Relaxed structures: InAs

Hydrostatic pressure was applied to InAs. The atoms and the lattice relaxed at each pressure.

InAs (P63mc), at 1 GPa, relaxed in PBE (VASP):
{"group": "P6_3mc", "cell": {"a": 4.339, "c": 7.13}, "sites": [["As", "2b", "1/3", "2/3", 0.3749], ["In", "2b", "1/3", "2/3", 0.0006]]}

InAs (P63mc), at 2 GPa, relaxed in PBE (VASP):
{"group": "P6_3mc", "cell": {"a": 4.312, "c": 7.089}, "sites": [["As", "2b", "1/3", "2/3", 0.3749], ["In", "2b", "1/3", "2/3", 0.0006]]}

InAs (P63mc), at 3 GPa, relaxed in PBE (VASP):
{"group": "P6_3mc", "cell": {"a": 4.288, "c": 7.051}, "sites": [["As", "2b", "1/3", "2/3", 0.3748], ["In", "2b", "1/3", "2/3", 0.0007]]}
